Crystal record: Ni2Cu3Al5 (Cm)

The starting structure is that of AlCu (C2/m), with 2/5 of the Cu replaced by Ni in one ordered arrangement.

Method
PBEsol: plane-wave DFT, gave the structure
PET-OMat-S: machine-learned potential, relaxed for itself

Computing times, on virtual CPUs of a shared Intel Xeon (Granite Rapids) server
Method | k-points | One run
PBEsol | 8×8×8 | 2.2 min on 4 CPUs
r2SCAN | 8×8×8 | 2.4 min on 4 CPUs
PET-OMat-S | n/a | under 1 s on 1 CPU
One run is the wall time to compute the 10-atom cell from scratch, at fixed geometry with those k-points, plus any analysis of its bands, orbitals and charges, which differs between methods.

The density of states is a broadened average over interpolated bands, and can be 20% or more from the value at the Fermi level itself. The properties listed below are for a state with no moment on Ni.

Properties
Property | Method and value
Formation energy (eV/atom) | PBEsol gives −0.391, PET-OMat-S gives −0.376
Volume per atom (Å³) | PBEsol gives 13.14, PET-OMat-S gives 13.48
Bulk modulus (GPa) | PET-OMat-S gives 125
Density of states at E_F (states/eV per atom) | PBEsol gives 0.29

It has no band gap in PBEsol. The force field EAM has no result, as it relaxes the parent to another structure.

Stability
At 0 K, PET-OMat-S finds no imaginary vibration in a supercell of 80 atoms.

Structure
data_Ni2Cu3Al5
_symmetry_space_group_name_H-M 'Cm'
_symmetry_Int_Tables_number 8
_cell_length_a 11.796
_cell_length_b 3.994
_cell_length_c 6.653
_cell_angle_alpha 90
_cell_angle_beta 123
_cell_angle_gamma 90
loop_
_atom_site_label
_atom_site_fract_x
_atom_site_fract_y
_atom_site_fract_z
Al1 0.4992 0 0.5066
Al2 0.1455 0 0.8499
Al3 0.8483 0 0.1473
Al4 0.3823 0 0.7695
Al5 0.6229 0 0.2297
Ni1 0.9991 0 0.0022
Ni2 0.8944 0 0.5505
Cu1 0.2582 0 0.2817
Cu2 0.7422 0 0.7149
Cu3 0.1081 0 0.4476